Relaxed structures: SiC

In SiC, one C atom in 20 (site 2 of 5) was replaced by N or P. All runs used one cell of 40 atoms, in which the atoms and the lattice relaxed.

N substituting for C (site 2 of 5) in SiC (P3m1), 1 in 20, spin-polarized, relaxed in PBE (VASP):
{"group": "P3m1", "cell": {"a": 6.181, "c": 12.621}, "sites": [["C", "1b", "1/3", "2/3", 0.1505], ["C", "1b", "1/3", "2/3", 0.7488], ["C", "1c", "2/3", "1/3", 0.5493], ["C", "1c", "2/3", "1/3", 0.9519], ["C", "3d", 0.1655, 0.3309, 0.5487], ["C", "3d", 0.1668, 0.3335, 0.9506], ["C", "3d", 0.3321, 0.166, 0.1517], ["C", "3d", 0.3335, 0.1667, 0.75], ["C", "3d", 0.5006, 0.0012, 0.3495], ["N", "1a", 0, 0, 0.35], ["Si", "1a", 0, 0, 0.1987], ["Si", "1b", "1/3", "2/3", 0.0004], ["Si", "1b", "1/3", "2/3", 0.5974], ["Si", "1c", "2/3", "1/3", 0.3994], ["Si", "1c", "2/3", "1/3", 0.8006], ["Si", "3d", 0.1668, 0.3336, 0.7999], ["Si", "3d", 0.1705, 0.341, 0.4004], ["Si", "3d", 0.3321, 0.1661, 0.0007], ["Si", "3d", 0.3336, 0.1668, 0.5996], ["Si", "3d", 0.5001, 0.0001, 0.1998]]}

P substituting for C (site 2 of 5) in SiC (P3m1), 1 in 20, relaxed in PBE (VASP):
{"group": "P3m1", "cell": {"a": 6.247, "c": 12.784}, "sites": [["C", "1b", "1/3", "2/3", 0.1498], ["C", "1b", "1/3", "2/3", 0.7531], ["C", "1c", "2/3", "1/3", 0.5498], ["C", "1c", "2/3", "1/3", 0.9474], ["C", "3d", 0.1667, 0.3335, 0.95], ["C", "3d", 0.1681, 0.3363, 0.5546], ["C", "3d", 0.3334, 0.1667, 0.7505], ["C", "3d", 0.3381, 0.1691, 0.146], ["C", "3d", 0.502, 0.0039, 0.3488], ["P", "1a", 0, 0, 0.3507], ["Si", "1a", 0, 0, 0.1798], ["Si", "1b", "1/3", "2/3", 0.6052], ["Si", "1b", "1/3", "2/3", 0.9997], ["Si", "1c", "2/3", "1/3", 0.3996], ["Si", "1c", "2/3", "1/3", 0.799], ["Si", "3d", 0.1666, 0.3332, 0.8005], ["Si", "3d", 0.1879, 0.3757, 0.4082], ["Si", "3d", 0.3334, 0.1667, 0.6009], ["Si", "3d", 0.3358, 0.1679, 0.9972], ["Si", "3d", 0.5002, 0.0004, 0.1988]]}
